Relaxed structures: TiWAl6

A uniaxial stress strained TiWAl6 along [100]. Positive strain is tensile. Indices refer to the conventional cell of the ordered crystal (C2/m). On the tetragonal axes of the simpler crystal in which Ti and W aren't told apart, [100] is of the type <101>. The atoms and the rest of the lattice relaxed, so that the only stress is the imposed one.

TiWAl6 (C2/m), -1% uniaxial strain along [100], relaxed in r2SCAN (VASP):
{"group": "C2/m", "cell": {"a": 9.114, "b": 3.786, "c": 7.622, "beta": 114.05}, "sites": [["Al", "4i", 0.0044, 0.5, 0.7528], ["Al", "4i", 0.2479, 0, 0.3744], ["Al", "4i", 0.2486, 0.5, 0.1254], ["Ti", "2a", 0, 0, 0], ["W", "2c", 0, 0, 0.5]]}

TiWAl6 (C2/m), -1% uniaxial strain along [100], relaxed in PBEsol (VASP):
{"group": "C2/m", "cell": {"a": 9.117, "b": 3.782, "c": 7.614, "beta": 114.0}, "sites": [["Al", "4i", 0.0038, 0.5, 0.7528], ["Al", "4i", 0.2479, 0, 0.3743], ["Al", "4i", 0.2484, 0.5, 0.1252], ["Ti", "2a", 0, 0, 0], ["W", "2c", 0, 0, 0.5]]}

TiWAl6 (C2/m), -0.5% uniaxial strain along [100], relaxed in r2SCAN (VASP):
{"group": "C2/m", "cell": {"a": 9.16, "b": 3.782, "c": 7.624, "beta": 114.18}, "sites": [["Al", "4i", 0.0043, 0.5, 0.7527], ["Al", "4i", 0.2479, 0, 0.3743], ["Al", "4i", 0.2485, 0.5, 0.1254], ["Ti", "2a", 0, 0, 0], ["W", "2c", 0, 0, 0.5]]}

TiWAl6 (C2/m), -0.5% uniaxial strain along [100], relaxed in PBEsol (VASP):
{"group": "C2/m", "cell": {"a": 9.163, "b": 3.777, "c": 7.616, "beta": 114.14}, "sites": [["Al", "4i", 0.0037, 0.5, 0.7527], ["Al", "4i", 0.2479, 0, 0.3742], ["Al", "4i", 0.2484, 0.5, 0.1252], ["Ti", "2a", 0, 0, 0], ["W", "2c", 0, 0, 0.5]]}

TiWAl6 (C2/m), +0.5% uniaxial strain along [100], relaxed in r2SCAN (VASP):
{"group": "C2/m", "cell": {"a": 9.252, "b": 3.773, "c": 7.631, "beta": 114.47}, "sites": [["Al", "4i", 0.0042, 0.5, 0.7526], ["Al", "4i", 0.248, 0, 0.374], ["Al", "4i", 0.2485, 0.5, 0.1255], ["Ti", "2a", 0, 0, 0], ["W", "2c", 0, 0, 0.5]]}

TiWAl6 (C2/m), +0.5% uniaxial strain along [100], relaxed in PBEsol (VASP):
{"group": "C2/m", "cell": {"a": 9.255, "b": 3.769, "c": 7.623, "beta": 114.43}, "sites": [["Al", "4i", 0.0037, 0.5, 0.7526], ["Al", "4i", 0.248, 0, 0.3739], ["Al", "4i", 0.2483, 0.5, 0.1253], ["Ti", "2a", 0, 0, 0], ["W", "2c", 0, 0, 0.5]]}

TiWAl6 (C2/m), +1% uniaxial strain along [100], relaxed in r2SCAN (VASP):
{"group": "C2/m", "cell": {"a": 9.298, "b": 3.769, "c": 7.635, "beta": 114.62}, "sites": [["Al", "4i", 0.0042, 0.5, 0.7525], ["Al", "4i", 0.2481, 0, 0.3739], ["Al", "4i", 0.2484, 0.5, 0.1255], ["Ti", "2a", 0, 0, 0], ["W", "2c", 0, 0, 0.5]]}

TiWAl6 (C2/m), +1% uniaxial strain along [100], relaxed in PBEsol (VASP):
{"group": "C2/m", "cell": {"a": 9.301, "b": 3.764, "c": 7.627, "beta": 114.58}, "sites": [["Al", "4i", 0.0036, 0.5, 0.7525], ["Al", "4i", 0.2481, 0, 0.3738], ["Al", "4i", 0.2483, 0.5, 0.1254], ["Ti", "2a", 0, 0, 0], ["W", "2c", 0, 0, 0.5]]}

TiWAl6 (C2/m), +1% uniaxial strain along [100], other dimensions held, relaxed in r2SCAN (VASP):
{"group": "C2/m", "cell": {"a": 9.298, "b": 3.778, "c": 7.64, "beta": 114.53}, "sites": [["Al", "4i", 0.0042, 0.5, 0.7524], ["Al", "4i", 0.248, 0, 0.374], ["Al", "4i", 0.2485, 0.5, 0.1256], ["Ti", "2a", 0, 0, 0], ["W", "2c", 0, 0, 0.5]]}

TiWAl6 (C2/m), +1% uniaxial strain along [100], other dimensions held, relaxed in PBEsol (VASP):
{"group": "C2/m", "cell": {"a": 9.301, "b": 3.773, "c": 7.631, "beta": 114.49}, "sites": [["Al", "4i", 0.0036, 0.5, 0.7524], ["Al", "4i", 0.248, 0, 0.3739], ["Al", "4i", 0.2483, 0.5, 0.1254], ["Ti", "2a", 0, 0, 0], ["W", "2c", 0, 0, 0.5]]}
